Relaxed structures: RhNiCuGa

In RhNiCuGa, every Ga atom was replaced by Si, In or Sn. Each began in the structure of RhNiCuGa, and the atoms and the lattice relaxed within its symmetry.

RhNiCuGa (F-43m), relaxed in AM05 (VASP):
{"group": "F-43m", "cell": {"a": 5.789}, "sites": [["Cu", "4c", 0.25, 0.25, 0.25], ["Ga", "4d", 0.25, 0.25, 0.75], ["Ni", "4a", 0, 0, 0], ["Rh", "4b", 0, 0, 0.5]]}

RhNiCuGa (F-43m), relaxed in vdW-DF3-opt2 (Quantum ESPRESSO):
{"group": "F-43m", "cell": {"a": 5.831}, "sites": [["Cu", "4c", 0.25, 0.25, 0.25], ["Ga", "4d", 0.25, 0.25, 0.75], ["Ni", "4a", 0, 0, 0], ["Rh", "4b", 0, 0, 0.5]]}

RhNiCuGa (F-43m), relaxed in HSE06 (our DFT code):
{"group": "F-43m", "cell": {"a": 5.822}, "sites": [["Cu", "4c", 0.25, 0.25, 0.25], ["Ga", "4d", 0.25, 0.25, 0.75], ["Ni", "4a", 0, 0, 0], ["Rh", "4b", 0, 0, 0.5]]}

RhNiCuSi (F-43m), unstable to distortion according to a learned potential, relaxed in PBEsol (our DFT code):
{"group": "F-43m", "cell": {"a": 5.707}, "sites": [["Cu", "4c", 0.25, 0.25, 0.25], ["Ni", "4a", 0, 0, 0], ["Rh", "4b", 0, 0, 0.5], ["Si", "4d", 0.25, 0.25, 0.75]]}

RhNiCuSi (F-43m), unstable to distortion according to a learned potential, relaxed in AM05 (VASP):
{"group": "F-43m", "cell": {"a": 5.699}, "sites": [["Cu", "4c", 0.25, 0.25, 0.25], ["Ni", "4a", 0, 0, 0], ["Rh", "4b", 0, 0, 0.5], ["Si", "4d", 0.25, 0.25, 0.75]]}

RhNiCuSi (F-43m), unstable to distortion according to a learned potential, relaxed in HSE06 (our DFT code):
{"group": "F-43m", "cell": {"a": 5.718}, "sites": [["Cu", "4c", 0.25, 0.25, 0.25], ["Ni", "4a", 0, 0, 0], ["Rh", "4b", 0, 0, 0.5], ["Si", "4d", 0.25, 0.25, 0.75]]}

RhNiCuIn (F-43m), relaxed in PBEsol (our DFT code):
{"group": "F-43m", "cell": {"a": 6.027}, "sites": [["Cu", "4c", 0.25, 0.25, 0.25], ["In", "4d", 0.25, 0.25, 0.75], ["Ni", "4a", 0, 0, 0], ["Rh", "4b", 0, 0, 0.5]]}

RhNiCuIn (F-43m), relaxed in AM05 (VASP):
{"group": "F-43m", "cell": {"a": 6.023}, "sites": [["Cu", "4c", 0.25, 0.25, 0.25], ["In", "4d", 0.25, 0.25, 0.75], ["Ni", "4a", 0, 0, 0], ["Rh", "4b", 0, 0, 0.5]]}

RhNiCuIn (F-43m), relaxed in HSE06 (our DFT code):
{"group": "F-43m", "cell": {"a": 6.063}, "sites": [["Cu", "4c", 0.25, 0.25, 0.25], ["In", "4d", 0.25, 0.25, 0.75], ["Ni", "4a", 0, 0, 0], ["Rh", "4b", 0, 0, 0.5]]}

RhNiCuSn (F-43m), unstable to distortion according to a learned potential, relaxed in PBEsol (our DFT code):
{"group": "F-43m", "cell": {"a": 6.032}, "sites": [["Cu", "4c", 0.25, 0.25, 0.25], ["Ni", "4a", 0, 0, 0], ["Rh", "4b", 0, 0, 0.5], ["Sn", "4d", 0.25, 0.25, 0.75]]}

RhNiCuSn (F-43m), unstable to distortion according to a learned potential, relaxed in AM05 (VASP):
{"group": "F-43m", "cell": {"a": 6.026}, "sites": [["Cu", "4c", 0.25, 0.25, 0.25], ["Ni", "4a", 0, 0, 0], ["Rh", "4b", 0, 0, 0.5], ["Sn", "4d", 0.25, 0.25, 0.75]]}

RhNiCuSn (F-43m), unstable to distortion according to a learned potential, relaxed in vdW-DF3-opt2 (Quantum ESPRESSO):
{"group": "F-43m", "cell": {"a": 6.073}, "sites": [["Cu", "4c", 0.25, 0.25, 0.25], ["Ni", "4a", 0, 0, 0], ["Rh", "4b", 0, 0, 0.5], ["Sn", "4d", 0.25, 0.25, 0.75]]}

RhNiCuSn (F-43m), unstable to distortion according to a learned potential, relaxed in HSE06 (our DFT code):
{"group": "F-43m", "cell": {"a": 6.057}, "sites": [["Cu", "4c", 0.25, 0.25, 0.25], ["Ni", "4a", 0, 0, 0], ["Rh", "4b", 0, 0, 0.5], ["Sn", "4d", 0.25, 0.25, 0.75]]}

RhNiCuSn (F-43m), held on the lattice of RhNiCuGa, spin-polarized, relaxed in r2SCAN (our DFT code):
{"group": "F-43m", "cell": {"a": 5.812}, "sites": [["Cu", "4c", 0.25, 0.25, 0.25], ["Ni", "4a", 0, 0, 0], ["Rh", "4b", 0, 0, 0.5], ["Sn", "4d", 0.25, 0.25, 0.75]]}

RhNiCuSn (F-43m), held on the lattice of RhNiCuGa, spin-polarized, relaxed in PBEsol (our DFT code):
{"group": "F-43m", "cell": {"a": 5.794}, "sites": [["Cu", "4c", 0.25, 0.25, 0.25], ["Ni", "4a", 0, 0, 0], ["Rh", "4b", 0, 0, 0.5], ["Sn", "4d", 0.25, 0.25, 0.75]]}

RhNiCuSn (F-43m), held on the lattice of RhNiCuGa, spin-polarized, relaxed in AM05 (VASP):
{"group": "F-43m", "cell": {"a": 5.789}, "sites": [["Cu", "4c", 0.25, 0.25, 0.25], ["Ni", "4a", 0, 0, 0], ["Rh", "4b", 0, 0, 0.5], ["Sn", "4d", 0.25, 0.25, 0.75]]}

RhNiCuSn (F-43m), held on the lattice of RhNiCuGa, spin-polarized, relaxed in HSE06 (our DFT code):
{"group": "F-43m", "cell": {"a": 5.822}, "sites": [["Cu", "4c", 0.25, 0.25, 0.25], ["Ni", "4a", 0, 0, 0], ["Rh", "4b", 0, 0, 0.5], ["Sn", "4d", 0.25, 0.25, 0.75]]}
